Relaxed structures: TiO

In TiO, one Ti atom in 18 (6-fold site) was replaced by Mg or Fe. All runs used one cell of 36 atoms, in which the atoms and the lattice relaxed.

TiO (P-62m), relaxed in HISS:
{"group": "P-62m", "cell": {"a": 4.927, "c": 2.857}, "sites": [["O", "3g", 0, 0.394, 0.5], ["Ti", "1b", 0, 0, 0.5], ["Ti", "2c", "1/3", "2/3", 0]]}

Mg substituting for Ti (6-fold site) in TiO (P-62m), 1 in 18, relaxed in r2SCAN:
{"group": "R3", "cell": {"a": 8.643, "c": 17.14}, "sites": [["Mg", "3a", 0, 0, 0.2498], ["O", "9b", 0.0694, 0.2021, 0.1669], ["O", "9b", 0.0695, 0.202, 0.3329], ["O", "9b", 0.0715, 0.202, 0.4996], ["O", "9b", 0.0716, 0.2021, 0.6673], ["O", "9b", 0.0716, 0.2024, 0.9998], ["O", "9b", 0.0718, 0.2024, 0.8335], ["Ti", "3a", 0, 0, 0.0839], ["Ti", "3a", 0, 0, 0.4155], ["Ti", "3a", 0, 0, 0.5834], ["Ti", "3a", 0, 0, 0.7505], ["Ti", "3a", 0, 0, 0.9168], ["Ti", "9b", 0.0001, 0.6658, 0.8334], ["Ti", "9b", 0.0005, 0.666, 0.9999], ["Ti", "9b", 0.0009, 0.3368, 0.25], ["Ti", "9b", 0.0009, 0.3335, 0.0833]]}

Mg substituting for Ti (6-fold site) in TiO (P-62m), 1 in 18, relaxed in PBEsol:
{"group": "R3", "cell": {"a": 8.601, "c": 16.992}, "sites": [["Mg", "3a", 0, 0, 0.5831], ["O", "9b", 0.0691, 0.2023, 0.4998], ["O", "9b", 0.0693, 0.2022, 0.6666], ["O", "9b", 0.071, 0.2018, 0.833], ["O", "9b", 0.0711, 0.2017, 0.0006], ["O", "9b", 0.0713, 0.2023, 0.3331], ["O", "9b", 0.0715, 0.2021, 0.1669], ["Ti", "3a", 0, 0, 0.0839], ["Ti", "3a", 0, 0, 0.2501], ["Ti", "3a", 0, 0, 0.4169], ["Ti", "3a", 0, 0, 0.7491], ["Ti", "3a", 0, 0, 0.9167], ["Ti", "9b", 0.0003, 0.666, 0.3333], ["Ti", "9b", 0.0006, 0.3361, 0.5833], ["Ti", "9b", 0.0007, 0.3337, 0.4167], ["Ti", "9b", 0.0008, 0.6675, 0.5]]}

Mg substituting for Ti (6-fold site) in TiO (P-62m), 1 in 18, relaxed in HSE06:
{"group": "R3", "cell": {"a": 8.594, "c": 17.072}, "sites": [["Mg", "3a", 0, 0, 0.5831], ["O", "9b", 0.0698, 0.2024, 0.5001], ["O", "9b", 0.0698, 0.2023, 0.6664], ["O", "9b", 0.0716, 0.2022, 0.8329], ["O", "9b", 0.0718, 0.2022, 0.0007], ["O", "9b", 0.0719, 0.2027, 0.3331], ["O", "9b", 0.0721, 0.2026, 0.1669], ["Ti", "3a", 0, 0, 0.0839], ["Ti", "3a", 0, 0, 0.2502], ["Ti", "3a", 0, 0, 0.4171], ["Ti", "3a", 0, 0, 0.7489], ["Ti", "3a", 0, 0, 0.9167], ["Ti", "9b", 0.0004, 0.6659, 0.3332], ["Ti", "9b", 0.0007, 0.3334, 0.4167], ["Ti", "9b", 0.0011, 0.6677, 0.5001], ["Ti", "9b", 0.0011, 0.3372, 0.5834]]}

Fe substituting for Ti (6-fold site) in TiO (P-62m), 1 in 18, spin-polarized, relaxed in r2SCAN:
{"group": "R3", "cell": {"a": 8.629, "c": 17.212}, "sites": [["Fe", "3a", 0, 0, 0.2499], ["O", "9b", 0.0708, 0.2046, 0.1648], ["O", "9b", 0.0711, 0.2018, 0.6668], ["O", "9b", 0.0712, 0.2048, 0.335], ["O", "9b", 0.0713, 0.2022, 0.4999], ["O", "9b", 0.0714, 0.2028, 0.9997], ["O", "9b", 0.0716, 0.2025, 0.8339], ["Ti", "3a", 0, 0, 0.0833], ["Ti", "3a", 0, 0, 0.4162], ["Ti", "3a", 0, 0, 0.5832], ["Ti", "3a", 0, 0, 0.7505], ["Ti", "3a", 0, 0, 0.9169], ["Ti", "9b", 0, 0.3327, 0.75], ["Ti", "9b", 0.0002, 0.6659, 0.0002], ["Ti", "9b", 0.0003, 0.6658, 0.8331], ["Ti", "9b", 0.0015, 0.3336, 0.25]]}

Fe substituting for Ti (6-fold site) in TiO (P-62m), 1 in 18, spin-polarized, relaxed in PBEsol:
{"group": "R3", "cell": {"a": 8.588, "c": 17.041}, "sites": [["Fe", "3a", 0, 0, 0.2499], ["O", "9b", 0.0706, 0.2015, 0.6667], ["O", "9b", 0.0706, 0.2044, 0.1647], ["O", "9b", 0.0708, 0.202, 0.4999], ["O", "9b", 0.071, 0.2046, 0.3351], ["O", "9b", 0.0711, 0.2027, 0.9996], ["O", "9b", 0.0713, 0.2024, 0.834], ["Ti", "3a", 0, 0, 0.0833], ["Ti", "3a", 0, 0, 0.4162], ["Ti", "3a", 0, 0, 0.5832], ["Ti", "3a", 0, 0, 0.7505], ["Ti", "3a", 0, 0, 0.9169], ["Ti", "9b", 0, 0.3326, 0.75], ["Ti", "9b", 0.0002, 0.6659, 0.0002], ["Ti", "9b", 0.0002, 0.6658, 0.8331], ["Ti", "9b", 0.0002, 0.3353, 0.9167]]}

Fe substituting for Ti (6-fold site) in TiO (P-62m), 1 in 18, spin-polarized, relaxed in HSE06:
{"group": "R3", "cell": {"a": 8.582, "c": 17.156}, "sites": [["Fe", "3a", 0, 0, 0.5832], ["O", "9b", 0.0709, 0.2051, 0.498], ["O", "9b", 0.0714, 0.2053, 0.6685], ["O", "9b", 0.0714, 0.2018, 0.0002], ["O", "9b", 0.0715, 0.2028, 0.3331], ["O", "9b", 0.0717, 0.2025, 0.1671], ["O", "9b", 0.0717, 0.2023, 0.8331], ["Ti", "3a", 0, 0, 0.0838], ["Ti", "3a", 0, 0, 0.2502], ["Ti", "3a", 0, 0, 0.4166], ["Ti", "3a", 0, 0, 0.7496], ["Ti", "3a", 0, 0, 0.9166], ["Ti", "9b", 0.0001, 0.3328, 0.0833], ["Ti", "9b", 0.0003, 0.666, 0.3336], ["Ti", "9b", 0.0004, 0.6659, 0.1664], ["Ti", "9b", 0.0014, 0.3344, 0.5833]]}

Fe substituting for Ti (6-fold site) in TiO (P-62m), 1 in 18, spin-polarized, relaxed in HISS (doubtful: the cells may be in different spin or electronic states, so their differences needn't come from the stated change):
{"group": "R3", "cell": {"a": 8.613, "c": 17.246}, "sites": [["Fe", "3a", 0, 0, 0.583], ["O", "9b", 0.0721, 0.2017, 0.0019], ["O", "9b", 0.0722, 0.2022, 0.8317], ["O", "9b", 0.0737, 0.2056, 0.4985], ["O", "9b", 0.0739, 0.2062, 0.6678], ["O", "9b", 0.0743, 0.2045, 0.3329], ["O", "9b", 0.0744, 0.2046, 0.1673], ["Ti", "3a", 0, 0, 0.0848], ["Ti", "3a", 0, 0, 0.2502], ["Ti", "3a", 0, 0, 0.4164], ["Ti", "3a", 0, 0, 0.7487], ["Ti", "3a", 0, 0, 0.9167], ["Ti", "9b", 0.0001, 0.3339, 0.0833], ["Ti", "9b", 0.0003, 0.6682, 0.0009], ["Ti", "9b", 0.0011, 0.667, 0.4991], ["Ti", "9b", 0.0068, 0.3395, 0.5833]]}
